Computed properties of LuHfN2 (R-3m)

LuHfN2 was modelled from YHfN2 (R-3m) by replacing Y by Lu.

VASP relaxed the cell in PBEsol, with PBE PAW potentials (N, Lu, Hf_pv), a 520 eV cutoff, Gaussian smearing of 0.1 eV. That geometry also served for the hybrid HSE06 (VASP). A copy was also relaxed with the machine-learned potential PET-OMat-S.

Computing times, on virtual CPUs of a shared AMD EPYC server
Method | k-points | One run
PBEsol (VASP) | 13×13×13 | 91 s on 2 CPUs
r2SCAN (VASP) | 13×13×13 | 1.7 min on 6 CPUs
mBEEF (VASP) | 13×13×13 | 2.3 min on 4 CPUs
HSE06 (VASP) | 10×10×10 | 49 min on 16 CPUs
PET-OMat-S | n/a | under 1 s on 1 CPU
One run is the wall time to compute the 4-atom cell from scratch, at fixed geometry with those k-points, plus any analysis of its bands, orbitals and charges, which differs between methods. HSE06 (VASP) takes its exact exchange from every second k-point along each axis.

The Fermi velocity is from interpolated bands, which at times puts it 10 to 20% too low. HSE06 tends to make a metal's bands too wide and its moments too large, so a GGA is often nearer to measurement. The density of states is a broadened average over interpolated bands, and can be 20% or more from the value at the Fermi level itself.

The crystal is trigonal (R-3m). Its primitive cell in extended XYZ format, in Å:
4
Lattice="1.6168 2.8004 0 -1.6168 2.8004 0 0 -1.8669 5.3187" pbc="T T T"
N 0 0 3.906
N 0 3.734 1.412
Lu 0 0 0
Hf 0 1.867 2.659

Property | PBEsol | HSE06 | PET-OMat-S
Formation energy (eV/atom) | −2.024 | n/a | −1.920
Volume per atom (Å³) | 12.04 | n/a | 12.39
Bulk modulus (GPa) | n/a | n/a | 215
Density of states at E_F (states/eV per atom) | 0.21 | 0.18 | n/a
Mean Fermi velocity (10⁵ m/s) | 9.2 | 10.6 | n/a

It has no band gap in PBEsol, and the states at the Fermi level are mainly Hf d and Lu d. It has none in HSE06 either.

At 0 K, PET-OMat-S finds no imaginary vibration in a supercell of 16 atoms.